Computed properties of BaPdNiAs2 (I-4m2)

The starting structure is that of BaPd2As2 (I4/mmm), with 1/2 of the Pd replaced by Ni in one ordered arrangement.

We optimised the atoms and lattice with plane-wave PBEsol in VASP, keeping the symmetry. For comparison we relaxed it with the machine-learned potential MACE-MPA-0 and RPBE (GPAW).

Computing times, on virtual CPUs of a shared server
Method | k-points | One run
PBEsol (VASP) | 9×9×9 | not given
RPBE (GPAW) | 9×9×9 | 6 min on 2 CPUs
rSCAN (VASP) | 9×9×9 | not given
MACE-MPA-0 | n/a | under 1 s on 1 CPU
One run is the wall time to compute the 5-atom cell from scratch, at fixed geometry with those k-points, plus any analysis of its bands, orbitals and charges, which differs between methods.

A machine-learned potential finds that this structure, once disturbed, distorts and gains at least 7 meV per atom. The density of states is a broadened average over interpolated bands, and can be 20% or more from the value at the Fermi level itself. The properties listed below are for a state with no moment on Ni. The k-mesh alone can make changes of about 3% in the density of states, so its trend here is hardly resolved.

The crystal is tetragonal (I-4m2). Its primitive cell in POSCAR format:
BaPdNiAs2
1.0
-3.0181 0 -3.0181
-3.0181 0 3.0181
3.0181 5.6205 0
Ni As Pd Ba
1 2 1 1
Direct
0.25 0.75 0.5
0.3551 0.3551 0.7102
0.6449 0.6449 0.2898
0.75 0.25 0.5
0 0 0

Property | PBEsol | MACE-MPA-0 | RPBE
Formation energy (eV/atom) | −0.680 | −0.668 | n/a
Volume per atom (Å³) | 20.48 | 21.60 | 22.50
Density of states at E_F (states/eV per atom) | 0.70 | n/a | 0.76

It has no band gap in PBEsol.

At 0 K, MACE-MPA-0 finds a vibration that is very soft or unstable.